Relaxed structures: HfCoSi

In HfCoSi, one Co atom in 8 was replaced by Mo or Bi. All runs used one cell of 24 atoms, in which the atoms and the lattice relaxed.

HfCoSi (Pnma), relaxed in SOGGA11 (VASP):
{"group": "Pnma", "cell": {"a": 6.477, "b": 3.878, "c": 7.165}, "sites": [["Co", "4c", 0.1443, 0.25, 0.5694], ["Hf", "4c", 0.0076, 0.25, 0.1956], ["Si", "4c", 0.2204, 0.75, 0.395]]}

Mo substituting for Co in HfCoSi (Pnma), 1 in 8, relaxed in r2SCAN (our DFT code):
24
Lattice="-6.3617 3.8632 0.016 6.3617 3.8632 -0.016 0.0177 -3.8632 -7.1159" pbc="T T T"
Co 4.141 0.966 -6.666
Mo -2.134 0.966 -6.617
Si 1.818 0.966 -6.403
Si -4.612 0.966 -6.318
Hf -0.062 -0.95 -5.717
Hf -0.062 2.882 -5.717
Hf -3.238 2.937 -4.888
Hf 3.124 2.858 -4.904
Si 5.005 0.966 -4.327
Si -1.334 0.966 -4.24
Co 1.014 0.966 -4.004
Co 0.933 4.829 -4.011
Co -0.915 -0.967 -3.059
Co -0.915 2.898 -3.059
Si -4.966 2.887 -2.773
Si 1.396 2.908 -2.789
Hf -3.159 0.966 -2.184
Hf 3.239 0.966 -2.245
Hf 0.078 0.966 -1.422
Hf 0.013 4.829 -1.417
Si -1.805 2.837 -0.83
Si 4.556 2.958 -0.846
Co -4.132 2.895 -0.469
Co 2.23 2.9 -0.485

Mo substituting for Co in HfCoSi (Pnma), 1 in 8, relaxed in PBEsol (our DFT code):
24
Lattice="-6.3298 3.8408 0.0195 6.3298 3.8408 -0.0195 0.0216 -3.8408 -7.0971" pbc="T T T"
Mo -2.128 0.96 -6.599
Co 4.13 0.96 -6.641
Si 1.814 0.96 -6.378
Si -4.596 0.96 -6.283
Hf -0.064 -0.936 -5.715
Hf -0.064 2.857 -5.715
Hf 3.105 2.848 -4.883
Hf -3.225 2.913 -4.864
Si 4.987 0.96 -4.335
Si -1.322 0.96 -4.228
Co 1.018 0.96 -4
Co 0.938 4.801 -3.999
Co -0.917 -0.967 -3.056
Co -0.917 2.888 -3.056
Si -4.941 2.872 -2.753
Si 1.389 2.89 -2.773
Hf 3.236 0.96 -2.258
Hf -3.138 0.96 -2.186
Hf 0.088 0.96 -1.406
Hf 0.02 4.801 -1.397
Si 4.537 2.944 -0.857
Si -1.793 2.817 -0.837
Co -4.114 2.885 -0.463
Co 2.215 2.877 -0.483

Mo substituting for Co in HfCoSi (Pnma), 1 in 8, relaxed in SOGGA11 (VASP):
24
Lattice="-6.4694 3.9244 0.0123 6.4694 3.9244 -0.0123 0.0136 -3.9244 -7.2357" pbc="T T T"
Co 4.216 0.981 -6.773
Mo -2.176 0.981 -6.733
Si 1.845 0.981 -6.51
Si -4.681 0.981 -6.431
Hf -0.075 -0.955 -5.809
Hf -0.075 2.917 -5.809
Hf 3.176 2.909 -5
Hf -3.294 2.978 -4.988
Si 5.082 0.981 -4.393
Si -1.38 0.981 -4.336
Co 1.036 0.981 -4.079
Co 0.953 4.906 -4.086
Co -0.94 -0.974 -3.098
Co -0.94 2.937 -3.098
Si -5.044 2.932 -2.824
Si 1.426 2.955 -2.836
Hf 3.294 0.981 -2.269
Hf -3.206 0.981 -2.211
Hf 0.078 0.981 -1.452
Hf 0.007 4.906 -1.443
Si -1.833 2.894 -0.827
Si 4.636 2.993 -0.84
Co -4.206 2.942 -0.486
Co 2.263 2.944 -0.498

Mo substituting for Co in HfCoSi (Pnma), 1 in 8, relaxed in r2SCAN+rVV10 (our DFT code):
24
Lattice="-6.3439 3.8533 0.0164 6.3439 3.8533 -0.0164 0.0181 -3.8533 -7.1008" pbc="T T T"
Co 4.131 0.963 -6.65
Mo -2.128 0.963 -6.603
Si 1.812 0.963 -6.387
Si -4.601 0.963 -6.301
Hf -0.063 -0.947 -5.708
Hf -0.063 2.874 -5.708
Hf -3.23 2.927 -4.876
Hf 3.114 2.853 -4.892
Si 4.991 0.963 -4.321
Si -1.329 0.963 -4.23
Co 1.014 0.963 -3.997
Co 0.932 4.817 -4.003
Co -0.914 -0.966 -3.054
Co -0.914 2.892 -3.054
Si -4.952 2.88 -2.765
Si 1.392 2.9 -2.781
Hf -3.149 0.963 -2.182
Hf 3.232 0.963 -2.243
Hf 0.08 0.963 -1.415
Hf 0.016 4.817 -1.411
Si -1.799 2.829 -0.831
Si 4.545 2.951 -0.847
Co -4.122 2.888 -0.468
Co 2.222 2.892 -0.484

Mo substituting for Co in HfCoSi (Pnma), 1 in 8, relaxed in HSE06 (our DFT code):
24
Lattice="-6.3676 3.8741 0.0063 6.3676 3.8741 -0.0063 0.007 -3.8741 -7.0832" pbc="T T T"
Co 4.104 0.969 -6.654
Mo -2.121 0.969 -6.584
Si 1.804 0.969 -6.378
Si -4.608 0.969 -6.334
Hf -0.06 -0.974 -5.663
Hf -0.06 2.911 -5.663
Hf -3.236 2.943 -4.89
Hf 3.132 2.868 -4.896
Si 4.981 0.969 -4.275
Si -1.348 0.969 -4.218
Co 0.971 0.969 -3.971
Co 0.895 4.843 -3.992
Co -0.885 -0.963 -3.04
Co -0.885 2.9 -3.04
Si -4.969 2.891 -2.784
Si 1.399 2.92 -2.791
Hf -3.17 0.969 -2.16
Hf 3.211 0.969 -2.19
Hf 0.05 0.969 -1.447
Hf -0.008 4.843 -1.44
Si -1.813 2.848 -0.812
Si 4.554 2.963 -0.818
Co -4.11 2.887 -0.476
Co 2.257 2.924 -0.482

Bi substituting for Co in HfCoSi (Pnma), 1 in 8, relaxed in r2SCAN (our DFT code):
24
Lattice="-6.4569 3.8186 0.0545 6.4569 3.8186 -0.0545 0.0607 -3.8186 -7.2462" pbc="T T T"
Co 4.205 0.955 -6.87
Bi -2.169 0.955 -6.711
Si 1.852 0.955 -6.517
Si -4.813 0.955 -6.254
Hf -0.04 -0.955 -5.852
Hf -0.04 2.864 -5.852
Hf 3.122 2.767 -4.935
Hf -3.335 2.961 -4.88
Si 5.056 0.955 -4.502
Si -1.317 0.955 -4.058
Co 0.96 0.955 -4.126
Co 0.911 4.773 -4.047
Co -0.863 -0.997 -3.156
Co -0.863 2.906 -3.156
Si 1.431 2.847 -2.845
Si -5.026 2.88 -2.79
Hf 3.334 0.955 -2.393
Hf -3.257 0.955 -2.258
Hf 0.224 0.955 -1.352
Hf 0.102 4.773 -1.401
Si 4.733 3.039 -1.068
Si -1.724 2.689 -1.013
Co 2.352 2.849 -0.487
Co -4.104 2.879 -0.433

Bi substituting for Co in HfCoSi (Pnma), 1 in 8, relaxed in PBEsol (our DFT code):
24
Lattice="-6.4215 3.8031 0.0535 6.4215 3.8031 -0.0535 0.0594 -3.8031 -7.22" pbc="T T T"
Co 4.186 0.951 -6.838
Bi -2.153 0.951 -6.685
Si 1.839 0.951 -6.482
Si -4.784 0.951 -6.229
Hf -0.045 -0.952 -5.839
Hf -0.045 2.853 -5.839
Hf 3.1 2.762 -4.912
Hf -3.322 2.943 -4.859
Si 5.027 0.951 -4.501
Co 0.974 0.951 -4.11
Si -1.303 0.951 -4.049
Co 0.916 4.754 -4.031
Co -0.867 -1.001 -3.15
Co -0.867 2.902 -3.15
Si 1.422 2.835 -2.822
Si -5 2.869 -2.769
Hf 3.327 0.951 -2.388
Hf -3.24 0.951 -2.258
Hf 0.103 4.754 -1.389
Hf 0.227 0.951 -1.342
Si 4.705 3.03 -1.067
Si -1.717 2.674 -1.013
Co 2.325 2.837 -0.486
Co -4.096 2.868 -0.432

Bi substituting for Co in HfCoSi (Pnma), 1 in 8, relaxed in SOGGA11 (VASP):
24
Lattice="-6.5741 3.8903 0.059 6.5741 3.8903 -0.059 0.0656 -3.8903 -7.3825" pbc="T T T"
Co 4.291 0.973 -7.001
Bi -2.232 0.973 -6.835
Si 1.87 0.973 -6.652
Si -4.932 0.973 -6.339
Hf -0.053 -0.964 -5.959
Hf -0.053 2.909 -5.959
Hf 3.172 2.792 -5.039
Hf -3.402 3.043 -4.98
Si 5.146 0.973 -4.587
Co 0.985 0.973 -4.215
Si -1.347 0.973 -4.13
Co 0.937 4.863 -4.115
Co -0.877 -1.011 -3.209
Co -0.877 2.956 -3.209
Si 1.474 2.901 -2.899
Si -5.1 2.935 -2.84
Hf 3.405 0.973 -2.448
Hf -3.313 0.973 -2.284
Hf 0.257 0.973 -1.377
Hf 0.104 4.863 -1.43
Si 4.845 3.097 -1.092
Si -1.729 2.739 -1.033
Co 2.395 2.9 -0.508
Co -4.179 2.936 -0.449

Bi substituting for Co in HfCoSi (Pnma), 1 in 8, relaxed in r2SCAN+rVV10 (our DFT code):
24
Lattice="-6.4376 3.808 0.0541 6.4376 3.808 -0.0541 0.0602 -3.808 -7.2265" pbc="T T T"
Co 4.193 0.952 -6.848
Bi -2.163 0.952 -6.694
Si 1.846 0.952 -6.497
Si -4.798 0.952 -6.236
Hf -0.042 -0.95 -5.839
Hf -0.042 2.854 -5.839
Hf 3.112 2.762 -4.92
Hf -3.326 2.95 -4.866
Si 5.041 0.952 -4.493
Si -1.314 0.952 -4.052
Co 0.96 0.952 -4.114
Co 0.91 4.76 -4.036
Co -0.862 -0.995 -3.148
Co -0.862 2.899 -3.148
Si 1.427 2.84 -2.834
Si -5.011 2.872 -2.78
Hf 3.326 0.952 -2.387
Hf -3.247 0.952 -2.254
Hf 0.103 4.76 -1.394
Hf 0.224 0.952 -1.348
Si 4.718 3.031 -1.065
Si -1.72 2.681 -1.011
Co 2.343 2.84 -0.485
Co -4.095 2.872 -0.431

Bi substituting for Co in HfCoSi (Pnma), 1 in 8, relaxed in HSE06 (our DFT code):
24
Lattice="-6.4691 3.807 0.058 6.4691 3.807 -0.058 0.0648 -3.807 -7.2356" pbc="T T T"
Co 4.208 0.952 -6.876
Bi -2.204 0.952 -6.72
Si 1.875 0.952 -6.529
Si -4.843 0.952 -6.228
Hf -0.034 -0.927 -5.835
Hf -0.034 2.831 -5.835
Hf 3.135 2.757 -4.929
Hf -3.334 2.953 -4.871
Si 5.071 0.952 -4.49
Co 0.909 0.952 -4.111
Si -1.345 0.952 -4.036
Co 0.882 4.759 -4.038
Co -0.836 -0.982 -3.152
Co -0.836 2.886 -3.152
Si 1.439 2.837 -2.859
Si -5.03 2.873 -2.801
Hf 3.329 0.952 -2.395
Hf -3.268 0.952 -2.237
Hf 0.228 0.952 -1.352
Hf 0.098 4.759 -1.41
Si 4.751 3.034 -1.072
Si -1.719 2.677 -1.014
Co 2.402 2.829 -0.471
Co -4.067 2.882 -0.413
